Relaxed structures: Ni2AuSe3

In Ni2AuSe3, one Ni atom in 12 (6-fold site) was replaced by Pd or Pt. All runs used one cell of 36 atoms, in which the atoms and the lattice relaxed.

Ni2AuSe3 (P-3m1), relaxed in r2SCAN+rVV10:
{"group": "P-3m1", "cell": {"a": 6.986, "c": 4.988}, "sites": [["Au", "2d", "1/3", "2/3", 0.6608], ["Ni", "1a", 0, 0, 0], ["Ni", "3e", 0, 0.5, 0], ["Se", "6i", 0.1742, 0.3483, 0.2381]]}

Pd substituting for Ni (6-fold site) in Ni2AuSe3 (P-3m1), 1 in 12, relaxed in r2SCAN:
{"group": "R-3", "cell": {"a": 12.276, "c": 15.0}, "sites": [["Au", "18f", 0, 0.6665, 0.7799], ["Ni", "6c", 0, 0, 0.3322], ["Ni", "9e", 0, 0.5, 0], ["Ni", "18f", 0.0036, 0.501, 0.3332], ["Pd", "3a", 0, 0, 0], ["Se", "18f", 0.0005, 0.1837, 0.08], ["Se", "18f", 0.0012, 0.173, 0.4104], ["Se", "18f", 0.0017, 0.8269, 0.2551]]}

Pd substituting for Ni (6-fold site) in Ni2AuSe3 (P-3m1), 1 in 12, relaxed in PBEsol:
{"group": "R-3", "cell": {"a": 12.176, "c": 14.615}, "sites": [["Au", "18f", 0.0002, 0.3347, 0.2201], ["Ni", "6c", 0, 0, 0.3323], ["Ni", "9e", 0, 0.5, 0], ["Ni", "18f", 0.0033, 0.5015, 0.3335], ["Pd", "3a", 0, 0, 0], ["Se", "18f", 0.0003, 0.1835, 0.0823], ["Se", "18f", 0.0013, 0.1732, 0.4126], ["Se", "18f", 0.0016, 0.827, 0.2531]]}

Pd substituting for Ni (6-fold site) in Ni2AuSe3 (P-3m1), 1 in 12, relaxed in r2SCAN+rVV10:
{"group": "R-3", "cell": {"a": 12.212, "c": 14.855}, "sites": [["Au", "18f", 0.0001, 0.3341, 0.2205], ["Ni", "6c", 0, 0, 0.3322], ["Ni", "9e", 0, 0.5, 0], ["Ni", "18f", 0.0034, 0.5012, 0.3333], ["Pd", "3a", 0, 0, 0], ["Se", "18f", 0.0004, 0.1832, 0.0813], ["Se", "18f", 0.0012, 0.1729, 0.4117], ["Se", "18f", 0.0016, 0.8271, 0.2539]]}

Pd substituting for Ni (6-fold site) in Ni2AuSe3 (P-3m1), 1 in 12, relaxed in HSE06:
{"group": "R-3", "cell": {"a": 12.293, "c": 15.028}, "sites": [["Au", "18f", 0.0001, 0.3336, 0.5495], ["Ni", "6c", 0, 0, 0.3314], ["Ni", "9e", 0, 0.5, 0], ["Ni", "18f", 0.0039, 0.5009, 0.3332], ["Pd", "3a", 0, 0, 0], ["Se", "18f", 0.0007, 0.1844, 0.0779], ["Se", "18f", 0.0011, 0.1729, 0.4081], ["Se", "18f", 0.0018, 0.8261, 0.2568]]}

Pt substituting for Ni (6-fold site) in Ni2AuSe3 (P-3m1), 1 in 12, relaxed in r2SCAN:
{"group": "R-3", "cell": {"a": 12.257, "c": 15.079}, "sites": [["Au", "18f", 0.0003, 0.6653, 0.2212], ["Ni", "6c", 0, 0, 0.3328], ["Ni", "9e", 0, 0.5, 0], ["Ni", "18f", 0.0036, 0.5016, 0.3335], ["Pt", "3a", 0, 0, 0], ["Se", "18f", 0.0001, 0.182, 0.921], ["Se", "18f", 0.0015, 0.1743, 0.255], ["Se", "18f", 0.0016, 0.8279, 0.411]]}

Pt substituting for Ni (6-fold site) in Ni2AuSe3 (P-3m1), 1 in 12, relaxed in PBEsol:
{"group": "R-3", "cell": {"a": 12.17, "c": 14.659}, "sites": [["Au", "18f", 0.0006, 0.3358, 0.2208], ["Ni", "6c", 0, 0, 0.3327], ["Ni", "9e", 0, 0.5, 0], ["Ni", "18f", 0.0038, 0.5025, 0.3337], ["Pt", "3a", 0, 0, 0], ["Se", "18f", 0.0002, 0.8174, 0.9188], ["Se", "18f", 0.0016, 0.8273, 0.2529], ["Se", "18f", 0.0018, 0.1737, 0.413]]}

Pt substituting for Ni (6-fold site) in Ni2AuSe3 (P-3m1), 1 in 12, relaxed in r2SCAN+rVV10:
{"group": "R-3", "cell": {"a": 12.197, "c": 14.921}, "sites": [["Au", "18f", 0.0004, 0.3353, 0.2214], ["Ni", "6c", 0, 0, 0.3327], ["Ni", "9e", 0, 0.5, 0], ["Ni", "18f", 0.0036, 0.5022, 0.3336], ["Pt", "3a", 0, 0, 0], ["Se", "18f", 0.0001, 0.8181, 0.9197], ["Se", "18f", 0.0015, 0.8274, 0.2537], ["Se", "18f", 0.0016, 0.1734, 0.4122]]}

Pt substituting for Ni (6-fold site) in Ni2AuSe3 (P-3m1), 1 in 12, relaxed in HSE06:
{"group": "R-3", "cell": {"a": 12.256, "c": 15.138}, "sites": [["Au", "18f", 0.0001, 0.6649, 0.2174], ["Ni", "6c", 0, 0, 0.3323], ["Ni", "9e", 0, 0.5, 0], ["Ni", "18f", 0.0037, 0.5017, 0.3336], ["Pt", "3a", 0, 0, 0], ["Se", "18f", 0.0001, 0.8177, 0.0771], ["Se", "18f", 0.0015, 0.8278, 0.409], ["Se", "18f", 0.0015, 0.1751, 0.2566]]}
